Relaxed structures: InSn3

In InSn3, every In atom was replaced by Si, Ge, Sb or Bi. Each began in the structure of InSn3, and the atoms and the lattice relaxed within its symmetry.

InSn3 (I-42d), relaxed in rMS-RPBEl (VASP):
{"group": "I-42d", "cell": {"a": 8.31, "c": 6.32}, "sites": [["In", "4a", 0, 0, 0], ["Sn", "4b", 0, 0, 0.5], ["Sn", "8d", 0.2464, 0.25, 0.625]]}

InSn3 (I-42d), relaxed in AM05 (SIESTA):
{"group": "I-42d", "cell": {"a": 8.278, "c": 6.323}, "sites": [["In", "4b", 0, 0, 0.5], ["Sn", "4a", 0, 0, 0], ["Sn", "8d", 0.2482, 0.75, 0.125]]}

Sn3Si (I-42d), unstable to distortion according to a learned potential, relaxed in rMS-RPBEl (VASP):
{"group": "I-42d", "cell": {"a": 7.962, "c": 6.177}, "sites": [["Si", "4a", 0, 0, 0], ["Sn", "4b", 0, 0, 0.5], ["Sn", "8d", 0.2174, 0.25, 0.125]]}

Sn3Si (I-42d), unstable to distortion according to a learned potential, relaxed in AM05 (SIESTA):
{"group": "I-42d", "cell": {"a": 7.956, "c": 6.17}, "sites": [["Si", "4a", 0, 0, 0], ["Sn", "4b", 0, 0, 0.5], ["Sn", "8d", 0.2179, 0.75, 0.125]]}

Sn3Ge (I-42d), relaxed in rMS-RPBEl (VASP):
{"group": "I-42d", "cell": {"a": 8.049, "c": 6.234}, "sites": [["Ge", "4a", 0, 0, 0], ["Sn", "4b", 0, 0, 0.5], ["Sn", "8d", 0.2283, 0.25, 0.125]]}

Sn3Ge (I-42d), relaxed in AM05 (SIESTA):
{"group": "I-42d", "cell": {"a": 8.03, "c": 6.281}, "sites": [["Ge", "4b", 0, 0, 0.5], ["Sn", "4a", 0, 0, 0], ["Sn", "8d", 0.2285, 0.75, 0.625]]}

Sn3Sb (I-42d), relaxed in PBEsol (our DFT code):
{"group": "I-42d", "cell": {"a": 8.308, "c": 6.324}, "sites": [["Sb", "4a", 0, 0, 0], ["Sn", "4b", 0, 0, 0.5], ["Sn", "8d", 0.2475, 0.25, 0.625]]}

Sn3Sb (I-42d), relaxed in rMS-RPBEl (VASP):
{"group": "I-42d", "cell": {"a": 8.366, "c": 6.354}, "sites": [["Sb", "4a", 0, 0, 0], ["Sn", "4b", 0, 0, 0.5], ["Sn", "8d", 0.2469, 0.75, 0.625]]}

Sn3Sb (I-42d), relaxed in AM05 (SIESTA):
{"group": "I-42d", "cell": {"a": 8.348, "c": 6.382}, "sites": [["Sb", "4a", 0, 0, 0], ["Sn", "4b", 0, 0, 0.5], ["Sn", "8d", 0.2472, 0.25, 0.625]]}

Sn3Bi (I-42d), relaxed in PBEsol (our DFT code):
{"group": "I-42d", "cell": {"a": 8.416, "c": 6.409}, "sites": [["Bi", "4b", 0, 0, 0.5], ["Sn", "4a", 0, 0, 0], ["Sn", "8d", 0.2385, 0.75, 0.125]]}

Sn3Bi (I-42d), relaxed in rMS-RPBEl (VASP):
{"group": "I-42d", "cell": {"a": 8.48, "c": 6.445}, "sites": [["Bi", "4a", 0, 0, 0], ["Sn", "4b", 0, 0, 0.5], ["Sn", "8d", 0.2392, 0.75, 0.625]]}

Sn3Bi (I-42d), relaxed in AM05 (SIESTA):
{"group": "I-42d", "cell": {"a": 8.456, "c": 6.468}, "sites": [["Bi", "4b", 0, 0, 0.5], ["Sn", "4a", 0, 0, 0], ["Sn", "8d", 0.2384, 0.75, 0.125]]}

Sn3Ge (I-42d), held on the lattice of InSn3, relaxed in r2SCAN (our DFT code):
{"group": "I-42d", "cell": {"a": 8.309, "c": 6.346}, "sites": [["Ge", "4a", 0, 0, 0], ["Sn", "4b", 0, 0, 0.5], ["Sn", "8d", 0.2224, 0.25, 0.125]]}

Sn3Ge (I-42d), held on the lattice of InSn3, relaxed in PBEsol (our DFT code):
{"group": "I-42d", "cell": {"a": 8.235, "c": 6.277}, "sites": [["Ge", "4a", 0, 0, 0], ["Sn", "4b", 0, 0, 0.5], ["Sn", "8d", 0.2236, 0.75, 0.125]]}

Sn3Ge (I-42d), held on the lattice of InSn3, relaxed in rMS-RPBEl (VASP):
{"group": "I-42d", "cell": {"a": 8.31, "c": 6.32}, "sites": [["Ge", "4a", 0, 0, 0], ["Sn", "4b", 0, 0, 0.5], ["Sn", "8d", 0.225, 0.25, 0.125]]}

Sn3Ge (I-42d), held on the lattice of InSn3, relaxed in AM05 (SIESTA):
{"group": "I-42d", "cell": {"a": 8.276, "c": 6.324}, "sites": [["Ge", "4b", 0, 0, 0.5], ["Sn", "4a", 0, 0, 0], ["Sn", "8d", 0.2239, 0.75, 0.625]]}
